Relaxed structures: WC

In WC, a fraction x of the W atoms was replaced by Nb. Every composition used one cell of 8 atoms with 4 of these sites, and the atoms and the lattice relaxed.

NbW3C4 (Fmm2), relaxed in PBEsol:
{"group": "Fmm2", "cell": {"a": 5.679, "b": 5.856, "c": 10.124}, "sites": [["C", "8b", 0.25, 0.25, 0.4143], ["C", "8d", 0.2422, 0, 0.6689], ["Nb", "4a", 0, 0, 0.9998], ["W", "4a", 0, 0, 0.4998], ["W", "8c", 0, 0.2489, 0.7504]]}

NbWC2 (Imm2), relaxed in r2SCAN:
{"group": "Imm2", "cell": {"a": 2.966, "b": 5.721, "c": 5.17}, "sites": [["C", "4d", 0, 0.2399, 0.3337], ["Nb", "2a", 0, 0, 0.0001], ["W", "2b", 0, 0.5, 0.9994]]}

Nb3WC4 (Fmm2), relaxed in r2SCAN:
{"group": "Fmm2", "cell": {"a": 5.719, "b": 6.039, "c": 10.449}, "sites": [["C", "8b", 0.25, 0.25, 0.4193], ["C", "8d", 0.2356, 0, 0.6641], ["Nb", "4a", 0, 0, 0.0017], ["Nb", "8c", 0, 0.2433, 0.2487], ["W", "4a", 0, 0, 0.5008]]}

Nb3WC4 (Fmm2), relaxed in PBEsol:
{"group": "Fmm2", "cell": {"a": 5.705, "b": 5.985, "c": 10.362}, "sites": [["C", "8b", 0.25, 0.25, 0.4194], ["C", "8d", 0.2373, 0, 0.6638], ["Nb", "4a", 0, 0, 0.0005], ["Nb", "8c", 0, 0.2457, 0.2493], ["W", "4a", 0, 0, 0.501]]}
